Relaxed structures: Fe2CoCu

Biaxial strain was applied to Fe2CoCu in the (001) plane. Positive strain is tensile. Indices refer to the conventional cell of the ordered crystal (P2/m). On the hexagonal axes of the simpler crystal in which Co and Cu aren't told apart, (001) is of the type {0001}. The atoms and the rest of the lattice relaxed, so that the only stress is the imposed one.

Fe2CoCu (P2/m), spin-polarized, relaxed in LDA (CP2K):
{"group": "P2/m", "cell": {"a": 4.303, "b": 2.465, "c": 4.321, "beta": 109.93}, "sites": [["Co", "1a", 0, 0, 0], ["Cu", "1e", 0.5, 0.5, 0], ["Fe", "1f", 0, 0.5, 0.5], ["Fe", "1g", 0.5, 0, 0.5]]}

Fe2CoCu (P2/m), +1.2% biaxial strain in the (001) plane, spin-polarized, relaxed in PBE (VASP):
{"group": "P2/m", "cell": {"a": 4.401, "b": 2.554, "c": 4.472, "beta": 110.28}, "sites": [["Co", "1a", 0, 0, 0], ["Cu", "1f", 0, 0.5, 0.5], ["Fe", "1e", 0.5, 0.5, 0], ["Fe", "1g", 0.5, 0, 0.5]]}

Fe2CoCu (P2/m), +1.2% biaxial strain in the (001) plane, spin-polarized, relaxed in LDA (CP2K):
{"group": "P2/m", "cell": {"a": 4.298, "b": 2.494, "c": 4.355, "beta": 110.22}, "sites": [["Co", "1a", 0, 0, 0], ["Cu", "1f", 0, 0.5, 0.5], ["Fe", "1e", 0.5, 0.5, 0], ["Fe", "1g", 0.5, 0, 0.5]]}

Fe2CoCu (P2/m), +2.4% biaxial strain in the (001) plane, spin-polarized, relaxed in PBE (VASP):
{"group": "P2/m", "cell": {"a": 4.378, "b": 2.584, "c": 4.525, "beta": 110.56}, "sites": [["Co", "1a", 0, 0, 0], ["Cu", "1f", 0, 0.5, 0.5], ["Fe", "1e", 0.5, 0.5, 0], ["Fe", "1g", 0.5, 0, 0.5]]}

Fe2CoCu (P2/m), +3.6% biaxial strain in the (001) plane, spin-polarized, relaxed in PBE (VASP):
{"group": "P2/m", "cell": {"a": 4.353, "b": 2.615, "c": 4.578, "beta": 110.87}, "sites": [["Co", "1a", 0, 0, 0], ["Cu", "1f", 0, 0.5, 0.5], ["Fe", "1e", 0.5, 0.5, 0], ["Fe", "1g", 0.5, 0, 0.5]]}

Fe2CoCu (P2/m), +3.6% biaxial strain in the (001) plane, other dimensions held, spin-polarized, relaxed in PBE (VASP):
{"group": "P2/m", "cell": {"a": 4.444, "b": 2.615, "c": 4.578, "beta": 110.7}, "sites": [["Co", "1a", 0, 0, 0], ["Cu", "1f", 0, 0.5, 0.5], ["Fe", "1e", 0.5, 0.5, 0], ["Fe", "1g", 0.5, 0, 0.5]]}

Fe2CoCu (P2/m), +3.6% biaxial strain in the (001) plane, other dimensions held, spin-polarized, relaxed in LDA (CP2K):
{"group": "P2/m", "cell": {"a": 4.34, "b": 2.553, "c": 4.458, "beta": 110.6}, "sites": [["Co", "1a", 0, 0, 0], ["Cu", "1f", 0, 0.5, 0.5], ["Fe", "1e", 0.5, 0.5, 0], ["Fe", "1g", 0.5, 0, 0.5]]}
